Relaxed structures: Al2InGaO6

Hydrostatic pressure was applied to Al2InGaO6. The atoms and the lattice relaxed at each pressure.

Al2InGaO6 (R3), relaxed in LAK (VASP):
{"group": "R3", "cell": {"a": 5.059, "c": 13.489}, "sites": [["Al", "3a", 0, 0, 0.645], ["Al", "3a", 0, 0, 0.8513], ["Ga", "3a", 0, 0, 0.1485], ["In", "3a", 0, 0, 0.3629], ["O", "9b", 0.0026, 0.3427, 0.9131], ["O", "9b", 0.0328, 0.7365, 0.751]]}

Al2InGaO6 (R3), relaxed in BLYP+D3 (SIESTA):
{"group": "R3", "cell": {"a": 5.117, "c": 13.577}, "sites": [["Al", "3a", 0, 0, 0.6433], ["Al", "3a", 0, 0, 0.8528], ["Ga", "3a", 0, 0, 0.1469], ["In", "3a", 0, 0, 0.3632], ["O", "9b", 0.0013, 0.3409, 0.9134], ["O", "9b", 0.0316, 0.7358, 0.7512]]}

Al2InGaO6 (R3), at 2 GPa, relaxed in PBEsol (VASP):
{"group": "R3", "cell": {"a": 5.021, "c": 13.372}, "sites": [["Al", "3a", 0, 0, 0.645], ["Al", "3a", 0, 0, 0.8519], ["Ga", "3a", 0, 0, 0.1489], ["In", "3a", 0, 0, 0.3635], ["O", "9b", 0.0044, 0.3446, 0.9129], ["O", "9b", 0.0337, 0.7364, 0.7506]]}

Al2InGaO6 (R3), at 2 GPa, relaxed in LAK (VASP):
{"group": "R3", "cell": {"a": 5.047, "c": 13.44}, "sites": [["Al", "3a", 0, 0, 0.6452], ["Al", "3a", 0, 0, 0.8516], ["Ga", "3a", 0, 0, 0.1479], ["In", "3a", 0, 0, 0.3628], ["O", "9b", 0.0025, 0.3426, 0.9132], ["O", "9b", 0.0327, 0.7366, 0.751]]}

Al2InGaO6 (R3), at 2 GPa, relaxed in BLYP+D3 (SIESTA):
{"group": "R3", "cell": {"a": 5.101, "c": 13.518}, "sites": [["Al", "3a", 0, 0, 0.1471], ["Al", "3a", 0, 0, 0.3566], ["Ga", "3a", 0, 0, 0.8529], ["In", "3a", 0, 0, 0.6365], ["O", "9b", 0.0076, 0.3346, 0.42], ["O", "9b", 0.0695, 0.6988, 0.9156]]}

Al2InGaO6 (R3), at 4 GPa, relaxed in PBEsol (VASP):
{"group": "R3", "cell": {"a": 5.008, "c": 13.32}, "sites": [["Al", "3a", 0, 0, 0.6451], ["Al", "3a", 0, 0, 0.852], ["Ga", "3a", 0, 0, 0.1491], ["In", "3a", 0, 0, 0.3638], ["O", "9b", 0.0043, 0.3446, 0.9129], ["O", "9b", 0.0341, 0.7368, 0.7505]]}

Al2InGaO6 (R3), at 4 GPa, relaxed in BLYP+D3 (SIESTA):
{"group": "R3", "cell": {"a": 5.086, "c": 13.463}, "sites": [["Al", "3a", 0, 0, 0.147], ["Al", "3a", 0, 0, 0.3564], ["Ga", "3a", 0, 0, 0.8526], ["In", "3a", 0, 0, 0.6362], ["O", "9b", 0.0076, 0.3346, 0.4201], ["O", "9b", 0.0698, 0.6993, 0.9158]]}

Al2InGaO6 (R3), at 6 GPa, relaxed in PBEsol (VASP):
{"group": "R3", "cell": {"a": 4.996, "c": 13.271}, "sites": [["Al", "3a", 0, 0, 0.1479], ["Al", "3a", 0, 0, 0.3549], ["Ga", "3a", 0, 0, 0.8508], ["In", "3a", 0, 0, 0.6358], ["O", "9b", 0.0113, 0.3375, 0.4205], ["O", "9b", 0.0704, 0.7013, 0.9163]]}

Al2InGaO6 (R3), at 6 GPa, relaxed in LAK (VASP):
{"group": "R3", "cell": {"a": 5.021, "c": 13.344}, "sites": [["Al", "3a", 0, 0, 0.6453], ["Al", "3a", 0, 0, 0.8517], ["Ga", "3a", 0, 0, 0.1486], ["In", "3a", 0, 0, 0.3635], ["O", "9b", 0.0023, 0.3426, 0.913], ["O", "9b", 0.0338, 0.7373, 0.7507]]}

Al2InGaO6 (R3), at 6 GPa, relaxed in BLYP+D3 (SIESTA):
{"group": "R3", "cell": {"a": 5.071, "c": 13.409}, "sites": [["Al", "3a", 0, 0, 0.6436], ["Al", "3a", 0, 0, 0.853], ["Ga", "3a", 0, 0, 0.1476], ["In", "3a", 0, 0, 0.3641], ["O", "9b", 0.0012, 0.341, 0.9132], ["O", "9b", 0.0331, 0.7368, 0.7507]]}
